Computed properties of Sc4GeAsTe2 (P2/m)

The starting structure is a calculated one from the Alexandria database (agm004810686).

Method
r2SCAN: meta-GGA DFT (our DFT code), gave the structure
HSE06: hybrid DFT (our DFT code), relaxed for itself
PBEsol: plane-wave DFT (our DFT code), relaxed for itself
PET-OMat-S: machine-learned potential, relaxed for itself

Computing times, on virtual CPUs of a shared AMD EPYC server
Method | k-points | One run
r2SCAN (our DFT code) | 6×9×5 | 75 s on 1 CPU
r2SCAN (VASP) | 6×9×5 | not given
PBEsol (our DFT code) | 6×9×5 | 55 s on 1 CPU
OFR2 (VASP) | 6×9×5 | not given
r2SCAN+rVV10 (our DFT code) | 6×9×5 | 70 s on 1 CPU
HSE06 (our DFT code) | 5×7×4 | 49 s on 4 CPUs
PET-OMat-S | n/a | under 1 s on 1 CPU
One run is the wall time to compute the 8-atom cell from scratch, at fixed geometry with those k-points, plus any analysis of its bands, orbitals and charges, which differs between methods.

HSE06 tends to make a metal's bands too wide and its moments too large, so a GGA is often nearer to measurement. The density of states is a broadened average over interpolated bands, and can be 20% or more from the value at the Fermi level itself.

Structure
Monoclinic, P2/m (No. 10), with a = 6.929 Å, b = 4.000 Å, c = 7.061 Å, β = 109.0°
Sc 2m (0.741, 0, 0.215), 2n (0.236, 1/2, 0.217)
Ge 1a (0, 0, 0)
As 1e (1/2, 1/2, 0)
Te 1f (0, 1/2, 1/2), 1g (1/2, 0, 1/2)

Properties
Formation energy (eV/atom): r2SCAN gives −1.382, HSE06 gives −1.367, PBEsol gives −1.233, PET-OMat-S gives −1.183
Volume per atom (Å³): r2SCAN gives 23.13, HSE06 gives 22.94, PBEsol gives 22.24, PET-OMat-S gives 23.28
Bulk modulus (GPa): r2SCAN gives 76, HSE06 gives 77, PBEsol gives 78, PET-OMat-S gives 70
Density of states at E_F (states/eV per atom): r2SCAN gives 0.33, HSE06 gives 0.28, PBEsol gives 0.33
Shear modulus (GPa): r2SCAN gives 50, HSE06 gives 51, PBEsol gives 48, PET-OMat-S gives 42
Debye temperature from elasticity (K): r2SCAN gives 358, HSE06 gives 360, PBEsol gives 349, PET-OMat-S gives 328
Highest phonon at Γ (cm⁻¹): HSE06 gives 261, PBEsol gives 253, PET-OMat-S gives 245

It has no band gap in r2SCAN, and the states at the Fermi level are mainly Sc d. It has none in HSE06 either.

Stability
At 0 K, PBEsol finds no imaginary vibration at the zone centre.